Crystal record: EuCo10Si2 (P4/nmm)

The starting structure is that of DyNi10Si2 (P4/nmm), with Dy replaced by Eu, and Ni replaced by Co.

Method
VASP relaxed the atoms and the lattice in PBE+U, with PBE PAW potentials (Si, Co, Eu), a 520 eV cutoff, Gaussian smearing of 0.1 eV, U = 6 eV on Eu f and 3×3×6 k-points along the computed cell's own vectors. The spins are collinear and spin–orbit coupling is left out, so no moment has an orbital part. An atom's moment is the part within a sphere round it, so the atoms' moments needn't add up to the cell's. In a test, such moments on V to Ni lay typically 0.2 to 0.4 μB from measured ordered moments.

Computing times, on virtual CPUs of a shared server
Method | k-points | Work | Runs | Total CPU time
PBE+U (VASP) | 3×3×6 | 1 cell of 26 atoms, relaxed | 3 | 14 h
A total includes any relaxation, mostly from another method's geometry, and further runs for band edges, spin states, other properties or references, whose cells and meshes can differ.

The PBE+U formation energy is against the pure elements, each relaxed by the same method, and has no fitted corrections. In a test on known compounds, such values lay typically 0.05 eV per atom from measured enthalpies, and over 0.18 in one case of ten. It doesn't show whether the crystal is stable against other compounds.

Structure
The crystal is tetragonal, P4/nmm (No. 129, origin choice 1), with a = 8.339 Å, c = 4.596 Å. These and the sites are of the conventional cell, and the computed one has 26 atoms.

Element | Site | Position | Spin moment in PBE+U (μB)
Si | 4e | 1/4, 1/4, 1/2 | −0.04
Co | 4d | 1/4, 1/4, 0 | 1.21
Co | 8i | 0, 0.1404, 0.2534 | 1.50
Co | 8i | 0.2686, 0, 0.2545 | 1.26
Eu | 2c | 0, 1/2, 0.2377 | −6.68

Results
Property | Method and value
Net spin moment of the 26-atom cell | PBE+U gives 11.68 μB
Formation energy | PBE+U gives −0.155 eV/atom
Volume | PBE+U gives 12.29 Å³ per atom

In PBE+U the state given has antiparallel spins that don't cancel, and no gap or one of under 0.1 eV. Its spins started with sizes of 2.5 μB on Co and 7 μB on Eu. The crystal was relaxed from a start with the spin of Eu opposed to those of the 3d metals. No other order was tried, so the true one is left open. The relaxation kept the symmetry of the atoms and their starting spins. Any distortions of under 0.02 Å were then averaged out.